Mg2AlNb6C3 (Cm)

This crystal was derived from MgTi2C (R3m) by replacing Ti by Nb, then replacing 33.3% of the Mg by Al in an ordered pattern.

How was it computed?
Structure relaxed by r2SCAN in our DFT code. Relaxed separately: the hybrid HSE06 (our DFT code) and PBEsol (our DFT code).

Computing times, on virtual CPUs of a shared AMD EPYC server
Method | k-points | One run
r2SCAN (our DFT code) | 7×7×4 | 1.8 min on 1 CPU
PBEsol (our DFT code) | 7×7×4 | 74 s on 1 CPU
r2SCAN+SOC (our DFT code) | 7×7×4 | 2.6 min on 2 CPUs
HSE03 (our DFT code) | 7×7×4 | 90 s on 6 CPUs
HSE06 (our DFT code) | 7×7×4 | 88 s on 6 CPUs
One run is the wall time to compute the 12-atom cell from scratch, at fixed geometry with those k-points, plus any analysis of its bands, orbitals and charges, which differs between methods.

The formation energy's elemental references include diamond-cubic C. HSE06 tends to make a metal's bands too wide and its moments too large, so a GGA is often nearer to measurement. The density of states is a broadened average over interpolated bands, and can be 20% or more from the value at the Fermi level itself.

Where are the atoms?
The crystal is monoclinic (Cm). Its primitive cell in POSCAR format:
Mg2AlNb6C3
1.0
-4.6895 2.7084 0.0003
0 -5.4168 -0.0005
0 -1.8049 7.2947
C Al Mg Nb
3 1 2 6
Direct
0 0.8319 0.503
0.3335 0.5002 0.4995
0.6665 0.1668 0.4995
0 0.0012 0.9976
0.3333 0.6674 0.9991
0.6667 0.3341 0.9991
0 0.2186 0.3316
0.3293 0.8889 0.3329
0.6707 0.5596 0.3329
0.669 0.7804 0.6673
0 0.4405 0.6674
0.331 0.1113 0.6673

What is known of its stability?
At 0 K, PBEsol finds no imaginary vibration at the zone centre.

What does the calculation predict?
Formation energy (eV/atom): r2SCAN gives −0.447, HSE06 gives −0.485, PBEsol gives −0.411
Volume per atom (Å³): r2SCAN gives 15.44, HSE06 gives 15.24, PBEsol gives 15.18
Bulk modulus (GPa): r2SCAN gives 149, HSE06 gives 154, PBEsol gives 147
Density of states within 0.4 eV of E_F (states/eV per atom): r2SCAN gives 0.42, HSE06 gives 0.34, PBEsol gives 0.47
Shear modulus (GPa): r2SCAN gives 94, HSE06 gives 96, PBEsol gives 97

It has no band gap in r2SCAN, and the states at the Fermi level are mainly Nb d. It has none in HSE03 or HSE06 either. Local-orbital PBEsol in the program CP2K has no result, as it failed a test of convergence.